Relaxed structures: Cu

In pure Cu, a fraction x of the Cu atoms was replaced by Au. Every composition used one cell of 8 atoms, and the atoms and the lattice relaxed.

Cu (P63/mmc), relaxed in r2SCAN (VASP):
{"group": "P6_3/mmc", "cell": {"a": 2.534, "c": 4.135}, "sites": [["Cu", "2d", "1/3", "2/3", 0.75]]}

Cu7Au (P-6m2), relaxed in PBEsol (VASP):
{"group": "P-6m2", "cell": {"a": 5.171, "c": 4.205}, "sites": [["Au", "1d", "1/3", "2/3", 0.5], ["Cu", "1a", 0, 0, 0], ["Cu", "3j", 0.5057, 0.0115, 0], ["Cu", "3k", 0.3322, 0.1661, 0.5]]}

Cu3Au5 (Amm2), relaxed in PBEsol (VASP):
{"group": "Amm2", "cell": {"a": 4.559, "b": 5.595, "c": 9.434}, "sites": [["Au", "2b", 0.5, 0, 0.838], ["Au", "4d", 0, 0.2428, 0.4078], ["Au", "4e", 0.5, 0.2481, 0.0933], ["Cu", "2a", 0, 0, 0.1606], ["Cu", "2a", 0, 0, 0.6602], ["Cu", "2b", 0.5, 0, 0.339]]}

CuAu3 (P63/mmc), relaxed in r2SCAN (VASP):
{"group": "P6_3/mmc", "cell": {"a": 5.631, "c": 4.713}, "sites": [["Au", "6h", 0.1693, 0.3386, 0.25], ["Cu", "2d", "1/3", "2/3", 0.75]]}

CuAu3 (P63/mmc), relaxed in PBEsol (VASP):
{"group": "P6_3/mmc", "cell": {"a": 5.58, "c": 4.653}, "sites": [["Au", "6h", 0.1691, 0.3382, 0.25], ["Cu", "2d", "1/3", "2/3", 0.75]]}

Au (P63/mmc), relaxed in r2SCAN (VASP):
{"group": "P6_3/mmc", "cell": {"a": 2.892, "c": 4.868}, "sites": [["Au", "2c", "1/3", "2/3", 0.25]]}
